Crystal record: Nb4Si3 (I4/mmm)

This crystal was modelled from Nb4Sn3 (I4/mmm) by replacing Sn by Si.

How was it computed?
r2SCAN: meta-GGA DFT (VASP), gave the structure
PBEsol: plane-wave DFT (VASP), relaxed for itself
PET-OMat-S: machine-learned potential, relaxed for itself

Computing times, on virtual CPUs of a shared Intel Xeon server
Method | k-points | One run
r2SCAN (VASP) | 11×11×11 | 6.3 min on 2 CPUs
PBEsol (VASP) | 11×11×11 | 3.6 min on 1 CPU
rMS-RPBEl (VASP) | 11×11×11 | 5.6 min on 2 CPUs
PET-OMat-S | n/a | under 1 s on 1 CPU
One run is the wall time to compute the 7-atom cell from scratch, at fixed geometry with those k-points, plus any analysis of its bands, orbitals and charges, which differs between methods.

The density of states is a broadened average over interpolated bands, and can be 20% or more from the value at the Fermi level itself.

Where are the atoms?
Tetragonal, I4/mmm (No. 139), with a = 3.395 Å, c = 19.463 Å
Nb 4e (0, 0, 0.1484), 4e (0, 0, 0.4296)
Si 2a (0, 0, 0), 4e (0, 0, 0.2869)

What does the calculation predict?
Property | Method and value
Formation energy (eV/atom) | r2SCAN gives −0.390, PBEsol gives −0.452, PET-OMat-S gives −0.354
Volume per atom (Å³) | r2SCAN gives 16.02, PBEsol gives 15.70, PET-OMat-S gives 16.26
Bulk modulus (GPa) | PET-OMat-S gives 170
Density of states at E_F (states/eV per atom) | r2SCAN gives 0.58, PBEsol gives 0.57

It has no band gap in r2SCAN, and the states at the Fermi level are mainly Nb d.

What is known of its stability?
At 0 K, PET-OMat-S finds no imaginary vibration in a supercell of 28 atoms.